Relaxed structures: YCuO2

Shear strain was applied to YCuO2 between [11-20] and [1-100]. The strain is the decrease of the right angle between them, in hundredths of a radian. Only the atoms relaxed in the strained cells.

YCuO2 (P63/mmc), +1.2% shear strain between [11-20] and [1-100], relaxed in r2SCAN (our DFT code):
{"group": "P2_1/m", "cell": {"a": 3.515, "b": 11.33, "c": 3.533, "beta": 119.48}, "sites": [["Cu", "2e", 0.3334, 0.75, 0.6656], ["O", "4f", 0.3334, 0.5904, 0.6652], ["Y", "2a", 0, 0, 0]]}

YCuO2 (P63/mmc), +1.2% shear strain between [11-20] and [1-100], relaxed in PBEsol (our DFT code):
{"group": "P2_1/m", "cell": {"a": 3.497, "b": 11.253, "c": 3.515, "beta": 119.48}, "sites": [["Cu", "2e", 0.3334, 0.75, 0.6656], ["O", "4f", 0.3334, 0.5901, 0.6651], ["Y", "2a", 0, 0, 0]]}

YCuO2 (P63/mmc), +1.2% shear strain between [11-20] and [1-100], relaxed in TM (VASP):
{"group": "P2_1/m", "cell": {"a": 3.503, "b": 11.415, "c": 3.522, "beta": 119.48}, "sites": [["Cu", "2e", 0.3343, 0.75, 0.6668], ["O", "4f", 0.3335, 0.59, 0.6651], ["Y", "2a", 0, 0, 0]]}

YCuO2 (P63/mmc), +1.2% shear strain between [11-20] and [1-100], relaxed in AM05 (SIESTA):
{"group": "P2_1/m", "cell": {"a": 3.509, "b": 11.339, "c": 3.527, "beta": 119.48}, "sites": [["Cu", "2e", 0.3334, 0.75, 0.6658], ["O", "4f", 0.3334, 0.5895, 0.6651], ["Y", "2a", 0, 0, 0]]}

YCuO2 (P63/mmc), +2.4% shear strain between [11-20] and [1-100], relaxed in r2SCAN (our DFT code):
{"group": "P2_1/m", "cell": {"a": 3.496, "b": 11.33, "c": 3.533, "beta": 118.97}, "sites": [["Cu", "2e", 0.3335, 0.75, 0.6646], ["O", "4f", 0.3335, 0.5904, 0.6637], ["Y", "2a", 0, 0, 0]]}

YCuO2 (P63/mmc), +2.4% shear strain between [11-20] and [1-100], relaxed in PBEsol (our DFT code):
{"group": "P2_1/m", "cell": {"a": 3.478, "b": 11.253, "c": 3.515, "beta": 118.97}, "sites": [["Cu", "2e", 0.3335, 0.75, 0.6647], ["O", "4f", 0.3335, 0.5901, 0.6635], ["Y", "2a", 0, 0, 0]]}

YCuO2 (P63/mmc), +2.4% shear strain between [11-20] and [1-100], relaxed in TM (VASP):
{"group": "P2_1/m", "cell": {"a": 3.485, "b": 11.415, "c": 3.522, "beta": 118.97}, "sites": [["Cu", "2e", 0.3352, 0.75, 0.664], ["O", "4f", 0.3336, 0.5901, 0.6633], ["Y", "2a", 0, 0, 0]]}

YCuO2 (P63/mmc), +2.4% shear strain between [11-20] and [1-100], relaxed in AM05 (SIESTA):
{"group": "P2_1/m", "cell": {"a": 3.49, "b": 11.339, "c": 3.527, "beta": 118.97}, "sites": [["Cu", "2e", 0.3335, 0.75, 0.6643], ["O", "4f", 0.3335, 0.5895, 0.6635], ["Y", "2a", 0, 0, 0]]}

YCuO2 (P63/mmc), +3.6% shear strain between [11-20] and [1-100], relaxed in r2SCAN (our DFT code):
{"group": "P2_1/m", "cell": {"a": 3.478, "b": 11.33, "c": 3.534, "beta": 118.44}, "sites": [["Cu", "2e", 0.3336, 0.75, 0.6637], ["O", "4f", 0.3336, 0.5904, 0.6623], ["Y", "2a", 0, 0, 0]]}

YCuO2 (P63/mmc), +3.6% shear strain between [11-20] and [1-100], relaxed in PBEsol (our DFT code):
{"group": "P2_1/m", "cell": {"a": 3.46, "b": 11.253, "c": 3.515, "beta": 118.44}, "sites": [["Cu", "2e", 0.3336, 0.75, 0.6637], ["O", "4f", 0.3336, 0.5901, 0.662], ["Y", "2a", 0, 0, 0]]}

YCuO2 (P63/mmc), +3.6% shear strain between [11-20] and [1-100], relaxed in TM (VASP):
{"group": "P2_1/m", "cell": {"a": 3.467, "b": 11.415, "c": 3.522, "beta": 118.44}, "sites": [["Cu", "2e", 0.3363, 0.75, 0.6635], ["O", "4f", 0.3339, 0.5901, 0.6617], ["Y", "2a", 0, 0, 0]]}

YCuO2 (P63/mmc), +3.6% shear strain between [11-20] and [1-100], relaxed in AM05 (SIESTA):
{"group": "P2_1/m", "cell": {"a": 3.472, "b": 11.339, "c": 3.527, "beta": 118.44}, "sites": [["Cu", "2e", 0.3339, 0.75, 0.6634], ["O", "4f", 0.3337, 0.5895, 0.662], ["Y", "2a", 0, 0, 0]]}
